Relaxed structures: SiO2

Biaxial strain was applied to SiO2 in the (001) plane. Positive strain is tensile. The atoms and the rest of the lattice relaxed, so that the only stress is the imposed one.

SiO2 (C2221), -2% biaxial strain in the (001) plane, relaxed in PBE (GPAW):
{"group": "C222_1", "cell": {"a": 4.933, "b": 8.724, "c": 8.419}, "sites": [["O", "4a", 0.2043, 0.5, 0], ["O", "4b", 0, 0.3485, 0.75], ["O", "8c", 0.1807, 0.2938, 0.4543], ["Si", "8c", 0.0831, 0.3365, 0.9363]]}

SiO2 (C2221), -1% biaxial strain in the (001) plane, relaxed in PBE (GPAW):
{"group": "C222_1", "cell": {"a": 4.984, "b": 8.813, "c": 8.415}, "sites": [["O", "4a", 0.1923, 0.5, 0], ["O", "4b", 0, 0.3469, 0.75], ["O", "8c", 0.1807, 0.2897, 0.4555], ["Si", "8c", 0.0803, 0.3361, 0.9368]]}

SiO2 (C2221), +1% biaxial strain in the (001) plane, relaxed in PBE (GPAW):
{"group": "C222_1", "cell": {"a": 5.085, "b": 8.991, "c": 8.408}, "sites": [["O", "4a", 0.1658, 0.5, 0.5], ["O", "4b", 0, 0.3432, 0.25], ["O", "8c", 0.1792, 0.2802, 0.9581], ["Si", "8c", 0.0747, 0.3354, 0.4377]]}

SiO2 (C2221), +2% biaxial strain in the (001) plane, relaxed in PBE (GPAW):
{"group": "C222_1", "cell": {"a": 5.135, "b": 9.08, "c": 8.415}, "sites": [["O", "4a", 0.1493, 0.5, 0], ["O", "4b", 0, 0.3412, 0.75], ["O", "8c", 0.1797, 0.2749, 0.4603], ["Si", "8c", 0.0704, 0.3351, 0.9382]]}

SiO2 (C2221), +2% biaxial strain in the (001) plane, other dimensions held, relaxed in PBE (GPAW):
{"group": "C222_1", "cell": {"a": 5.135, "b": 9.08, "c": 8.417}, "sites": [["O", "4a", 0.1493, 0.5, 0], ["O", "4b", 0, 0.3412, 0.75], ["O", "8c", 0.1794, 0.2748, 0.4602], ["Si", "8c", 0.0705, 0.3351, 0.9381]]}
